Relaxed structures: Ta2Ge

The amount of Sn in Ta2Ge was varied, by putting it in place of one Ge atom in cells of 24 and 12 atoms. In each cell the atoms and the lattice relaxed.

Ta2Ge (I4/mcm), relaxed in optB86b-vdW (VASP):
{"group": "I4/mcm", "cell": {"a": 6.185, "c": 5.254}, "sites": [["Ge", "4a", 0, 0, 0.25], ["Ta", "8h", 0.1603, 0.3397, 0.5]]}

Ta2Ge (I4/mcm), relaxed in r2SCAN+D3(BJ)-ATM (our DFT code):
{"group": "I4/mcm", "cell": {"a": 6.177, "c": 5.223}, "sites": [["Ge", "4a", 0, 0, 0.25], ["Ta", "8h", 0.1609, 0.3391, 0.5]]}

Ta2Ge (I4/mcm), relaxed in HSE06 (our DFT code):
{"group": "I4/mcm", "cell": {"a": 6.191, "c": 5.23}, "sites": [["Ge", "4a", 0, 0, 0.25], ["Ta", "8h", 0.162, 0.338, 0.5]]}

Sn substituting for Ge in Ta2Ge (I4/mcm), 12.5% Sn, relaxed in r2SCAN (our DFT code):
{"group": "I422", "cell": {"a": 8.798, "c": 10.587}, "sites": [["Ge", "2a", 0, 0, 0], ["Ge", "4c", 0, 0.5, 0], ["Ge", "4d", 0, 0.5, 0.25], ["Ge", "4e", 0, 0, 0.247], ["Sn", "2b", 0, 0, 0.5], ["Ta", "16k", 0.0887, 0.252, 0.8754], ["Ta", "16k", 0.0931, 0.2569, 0.3711]]}

Sn substituting for Ge in Ta2Ge (I4/mcm), 12.5% Sn, relaxed in PBEsol (our DFT code):
{"group": "I422", "cell": {"a": 8.753, "c": 10.542}, "sites": [["Ge", "2a", 0, 0, 0], ["Ge", "4c", 0, 0.5, 0], ["Ge", "4d", 0, 0.5, 0.25], ["Ge", "4e", 0, 0, 0.2471], ["Sn", "2b", 0, 0, 0.5], ["Ta", "16k", 0.0889, 0.2519, 0.8753], ["Ta", "16k", 0.0933, 0.2568, 0.3711]]}

Sn substituting for Ge in Ta2Ge (I4/mcm), 12.5% Sn, relaxed in r2SCAN+D3(BJ)-ATM (our DFT code):
{"group": "I422", "cell": {"a": 8.776, "c": 10.557}, "sites": [["Ge", "2a", 0, 0, 0], ["Ge", "4c", 0, 0.5, 0], ["Ge", "4d", 0, 0.5, 0.25], ["Ge", "4e", 0, 0, 0.247], ["Sn", "2b", 0, 0, 0.5], ["Ta", "16k", 0.0888, 0.252, 0.8754], ["Ta", "16k", 0.0931, 0.2569, 0.3712]]}

Sn substituting for Ge in Ta2Ge (I4/mcm), 12.5% Sn, relaxed in HSE06 (our DFT code):
{"group": "I422", "cell": {"a": 8.794, "c": 10.572}, "sites": [["Ge", "2a", 0, 0, 0], ["Ge", "4c", 0, 0.5, 0], ["Ge", "4d", 0, 0.5, 0.25], ["Ge", "4e", 0, 0, 0.2471], ["Sn", "2b", 0, 0, 0.5], ["Ta", "16k", 0.0879, 0.252, 0.8753], ["Ta", "16k", 0.0922, 0.2568, 0.3712]]}

Sn substituting for Ge in Ta2Ge (I4/mcm), 25% Sn, relaxed in r2SCAN (our DFT code):
{"group": "P422", "cell": {"a": 6.255, "c": 5.341}, "sites": [["Ge", "1b", 0, 0, 0.5], ["Ge", "1c", 0.5, 0.5, 0], ["Ge", "1d", 0.5, 0.5, 0.5], ["Sn", "1a", 0, 0, 0], ["Ta", "8p", 0.1661, 0.3512, 0.2567]]}

Sn substituting for Ge in Ta2Ge (I4/mcm), 25% Sn, relaxed in PBEsol (our DFT code):
{"group": "P422", "cell": {"a": 6.222, "c": 5.316}, "sites": [["Ge", "1b", 0, 0, 0.5], ["Ge", "1c", 0.5, 0.5, 0], ["Ge", "1d", 0.5, 0.5, 0.5], ["Sn", "1a", 0, 0, 0], ["Ta", "8p", 0.1657, 0.3513, 0.2569]]}

Sn substituting for Ge in Ta2Ge (I4/mcm), 25% Sn, relaxed in optB86b-vdW (VASP):
{"group": "P422", "cell": {"a": 6.249, "c": 5.354}, "sites": [["Ge", "1b", 0, 0, 0.5], ["Ge", "1c", 0.5, 0.5, 0], ["Ge", "1d", 0.5, 0.5, 0.5], ["Sn", "1a", 0, 0, 0], ["Ta", "8p", 0.1653, 0.3518, 0.2569]]}

Sn substituting for Ge in Ta2Ge (I4/mcm), 25% Sn, relaxed in r2SCAN+D3(BJ)-ATM (our DFT code):
{"group": "P422", "cell": {"a": 6.24, "c": 5.324}, "sites": [["Ge", "1b", 0, 0, 0.5], ["Ge", "1c", 0.5, 0.5, 0], ["Ge", "1d", 0.5, 0.5, 0.5], ["Sn", "1a", 0, 0, 0], ["Ta", "8p", 0.1661, 0.3511, 0.2566]]}

Sn substituting for Ge in Ta2Ge (I4/mcm), 25% Sn, relaxed in HSE06 (our DFT code):
{"group": "P422", "cell": {"a": 6.252, "c": 5.332}, "sites": [["Ge", "1b", 0, 0, 0.5], ["Ge", "1c", 0.5, 0.5, 0], ["Ge", "1d", 0.5, 0.5, 0.5], ["Sn", "1a", 0, 0, 0], ["Ta", "8p", 0.1671, 0.3503, 0.2564]]}
